Relaxed structures: KEuPdO3

In KEuPdO3, one Eu atom in 6 was replaced by Sr, Hf or Pb. All runs used one cell of 36 atoms, in which the atoms and the lattice relaxed.

KEuPdO3 (C2/m), spin-polarized, relaxed in r2SCAN:
{"group": "C2/m", "cell": {"a": 13.13, "b": 3.924, "c": 7.329, "beta": 104.61}, "sites": [["Eu", "4i", 0.1509, 0, 0.5769], ["K", "4i", 0.1433, 0, 0.0639], ["O", "4i", 0.0058, 0, 0.3073], ["O", "4i", 0.1523, 0.5, 0.7776], ["O", "4i", 0.1677, 0.5, 0.3677], ["Pd", "4i", 0.006, 0.5, 0.2772]]}

KEuPdO3 (C2/m), spin-polarized, relaxed in HSE06:
{"group": "C2/m", "cell": {"a": 13.054, "b": 3.911, "c": 7.402, "beta": 104.67}, "sites": [["Eu", "4i", 0.1503, 0, 0.5772], ["K", "4i", 0.1433, 0, 0.064], ["O", "4i", 0.0063, 0, 0.3105], ["O", "4i", 0.1516, 0.5, 0.7714], ["O", "4i", 0.1693, 0.5, 0.3714], ["Pd", "4i", 0.0072, 0.5, 0.2805]]}

Sr substituting for Eu in KEuPdO3 (C2/m), 1 in 6, spin-polarized, relaxed in PBEsol:
36
Lattice="1.8465 -3.8929 -7.105 -4.6848 1.9475 -7.1027 6.5318 5.8408 -0.0036" pbc="T T T"
O 1.305 1.909 -12.591
O 3.042 3.895 -12.284
Pd 3.268 1.949 -12.192
O -1.314 0.058 -11.64
Eu 0.924 -0.008 -11.199
Eu -1.905 1.937 -10.096
Sr 4.592 3.895 -10.105
O 0.443 -1.945 -9.751
O 0.35 1.922 -9.728
O 2.317 -0.003 -9.289
O 2.168 3.895 -9.246
Pd 2.3 1.939 -9.086
Pd 2.303 5.851 -9.092
O -2.3 0.095 -8.614
O 4.227 1.856 -8.616
K 0.09 -0.003 -7.56
K 6.611 1.958 -7.596
K 0.09 3.895 -7.538
K 3.609 3.904 -6.654
K 3.614 -0.01 -6.634
K -2.932 1.951 -6.637
O -0.532 1.948 -5.527
O 5.99 3.932 -5.503
Pd 1.421 -1.949 -5.091
Pd 1.417 1.948 -5.091
O 1.369 0 -4.897
O 1.368 3.894 -4.885
O 3.357 1.948 -4.484
O 3.371 5.782 -4.541
Eu -0.922 0.009 -4.106
Eu 5.61 1.948 -4.114
Eu 2.779 3.903 -2.991
O 5.038 3.919 -2.634
O 0.473 0.003 -2.202
Pd 0.496 1.946 -2.002
O 2.446 1.946 -1.585

Hf substituting for Eu in KEuPdO3 (C2/m), 1 in 6, spin-polarized, relaxed in PBEsol:
36
Lattice="1.8382 -3.8844 -7.0787 -4.6239 1.9471 -7.0682 6.4627 5.8322 -0.016" pbc="T T T"
O 1.271 1.993 -12.599
Pd 3.227 1.974 -12.14
O 3.497 3.892 -11.919
O -1.304 -0.064 -11.481
Eu 0.944 0.013 -11.128
Eu -1.905 1.95 -10.072
Hf 4.596 3.893 -10.093
O 0.156 -1.94 -9.665
O 0.333 1.97 -9.633
O 2.49 3.894 -9.459
O 2.354 0.025 -9.181
Pd 2.28 2.003 -9.087
Pd 2.281 5.785 -9.091
O -2.171 -0.245 -8.794
O 4.292 2.201 -8.811
K 6.568 1.946 -7.556
K 0.096 -0.006 -7.507
K 0.069 3.904 -7.516
K 3.535 -0.024 -6.622
K -2.873 1.951 -6.624
K 3.567 3.899 -6.641
O -0.577 1.943 -5.49
O 5.897 3.848 -5.518
Pd 1.379 1.946 -5.108
Pd 1.389 -1.968 -5.049
O 1.333 -0.007 -4.908
O 1.32 3.9 -4.918
O 3.316 1.948 -4.494
O 3.32 5.901 -4.42
Eu -0.893 -0.006 -4.052
Eu 5.544 1.945 -4.149
Eu 2.717 3.892 -3.011
O 4.957 3.872 -2.566
O 0.514 -0.016 -2.105
Pd 0.357 1.947 -1.956
O 2.309 1.949 -1.567

Hf substituting for Eu in KEuPdO3 (C2/m), 1 in 6, spin-polarized, relaxed in r2SCAN:
36
Lattice="1.8437 -3.9121 -7.0964 -4.667 1.9575 -7.0915 6.5112 5.8701 -0.0065" pbc="T T T"
O 1.274 1.988 -12.633
Pd 3.252 1.982 -12.201
O 3.4 3.914 -11.878
O -1.324 -0.112 -11.512
Eu 0.947 0.004 -11.181
Eu -1.932 1.954 -10.099
Hf 4.608 3.916 -10.099
O 0.131 -1.957 -9.694
O 0.327 1.972 -9.654
O 2.484 3.915 -9.412
O 2.345 0.018 -9.23
Pd 2.284 2.004 -9.085
Pd 2.284 5.826 -9.084
O -2.2 -0.248 -8.82
O 4.311 2.208 -8.829
K 6.604 1.958 -7.565
K 0.092 -0.007 -7.534
K 0.072 3.922 -7.54
K 3.591 3.917 -6.655
K 3.564 -0.01 -6.645
K -2.922 1.962 -6.626
O -0.575 1.953 -5.517
O 5.944 3.888 -5.525
Pd 1.409 -1.98 -5.094
Pd 1.402 1.957 -5.143
O 1.36 -0.009 -4.933
O 1.349 3.923 -4.947
O 3.35 1.959 -4.505
O 3.342 5.98 -4.427
Eu -0.896 -0.001 -4.082
Eu 5.6 1.957 -4.133
Eu 2.734 3.919 -3.02
O 4.992 3.902 -2.56
O 0.5 -0.014 -2.127
Pd 0.359 1.958 -1.942
O 2.321 1.96 -1.566

Hf substituting for Eu in KEuPdO3 (C2/m), 1 in 6, spin-polarized, relaxed in HSE06:
36
Lattice="1.8552 -3.9111 -7.1592 -4.6326 1.9557 -7.1371 6.4885 5.8675 -0.0224" pbc="T T T"
O 1.314 1.976 -12.701
Pd 3.287 1.976 -12.283
O 3.415 3.911 -11.965
O -1.276 -0.097 -11.603
Eu 0.969 0.01 -11.275
Eu -1.905 1.964 -10.168
Hf 4.608 3.914 -10.183
O 0.17 -1.957 -9.804
O 0.362 1.961 -9.782
O 2.489 3.912 -9.473
O 2.332 0.013 -9.33
Pd 2.307 1.996 -9.201
Pd 2.307 5.828 -9.198
O -2.164 -0.249 -8.91
O 4.325 2.205 -8.935
K 6.601 1.954 -7.65
K 0.113 -0.005 -7.599
K 0.101 3.921 -7.602
K 3.565 -0.016 -6.699
K -2.898 1.974 -6.658
K 3.6 3.907 -6.721
O -0.564 1.951 -5.503
O 5.948 3.898 -5.544
Pd 1.409 1.955 -5.152
Pd 1.43 -1.976 -5.112
O 1.34 -0.01 -4.975
O 1.329 3.921 -4.992
O 3.347 1.958 -4.527
O 3.357 5.959 -4.472
Eu 5.594 1.955 -4.171
Eu -0.887 -0.009 -4.114
Eu 2.727 3.904 -3.046
O 4.992 3.909 -2.64
O 0.472 -0.012 -2.163
Pd 0.367 1.957 -1.988
O 2.319 1.96 -1.598

Pb substituting for Eu in KEuPdO3 (C2/m), 1 in 6, spin-polarized, relaxed in PBEsol:
36
Lattice="1.8624 -3.8903 -7.0995 -4.6794 1.9453 -7.085 6.5416 5.8354 -0.0146" pbc="T T T"
O 1.336 2.007 -12.613
Pd 3.312 1.968 -12.224
O 3.299 3.891 -11.862
O -1.308 0.063 -11.632
Eu 0.955 0.015 -11.216
Eu -1.924 1.973 -10.125
Pb 4.69 3.892 -9.977
O 0.44 -1.947 -9.773
O 0.339 1.944 -9.695
O 2.342 0.003 -9.319
O 2.363 3.891 -9.236
Pd 2.28 1.944 -9.05
Pd 2.281 5.838 -9.047
O -2.317 0.032 -8.63
O 4.225 1.913 -8.649
K 0.098 0.006 -7.554
K 6.635 1.934 -7.58
K 0.091 3.896 -7.537
K 3.629 0.009 -6.651
K -2.911 1.951 -6.602
K 3.622 3.873 -6.644
O -0.543 1.944 -5.548
O 6.016 3.829 -5.535
Pd 1.45 -1.968 -5.128
Pd 1.414 1.945 -5.144
O 1.315 -0.01 -4.969
O 1.312 3.9 -4.966
O 3.362 1.945 -4.512
O 3.371 5.773 -4.547
Eu -0.907 -0.016 -4.121
Eu 5.63 1.946 -4.092
Eu 2.755 3.862 -3.044
O 5.019 3.892 -2.611
O 0.478 -0.003 -2.222
Pd 0.46 1.945 -1.939
O 2.432 1.947 -1.591

Pb substituting for Eu in KEuPdO3 (C2/m), 1 in 6, spin-polarized, relaxed in r2SCAN:
36
Lattice="1.872 -3.9184 -7.1075 -4.7167 1.9597 -7.0965 6.5886 5.878 -0.0115" pbc="T T T"
O 1.338 2.019 -12.631
Pd 3.33 1.982 -12.248
O 3.328 3.919 -11.888
O -1.323 0.048 -11.627
Eu 0.968 0.014 -11.234
Eu -1.95 1.986 -10.135
Pb 4.711 3.92 -10.003
O 0.4 -1.961 -9.784
O 0.335 1.96 -9.704
O 2.362 0.004 -9.313
O 2.377 3.919 -9.261
Pd 2.291 1.964 -9.053
Pd 2.292 5.875 -9.051
O -2.332 -0.002 -8.657
O 4.257 1.961 -8.672
K 0.098 0.005 -7.567
K 6.685 1.95 -7.586
K 0.089 3.925 -7.552
K 3.644 0.013 -6.659
K 3.64 3.904 -6.653
K -2.943 1.962 -6.611
O -0.551 1.957 -5.558
O 6.056 3.861 -5.538
Pd 1.424 1.959 -5.166
Pd 1.459 -1.981 -5.143
O 1.341 -0.009 -4.974
O 1.337 3.928 -4.972
O 3.388 1.959 -4.509
O 3.393 5.831 -4.53
Eu -0.903 -0.014 -4.129
Eu 5.673 1.96 -4.102
Eu 2.766 3.892 -3.044
O 5.051 3.919 -2.607
O 0.489 -0.004 -2.205
Pd 0.443 1.959 -1.925
O 2.427 1.961 -1.586
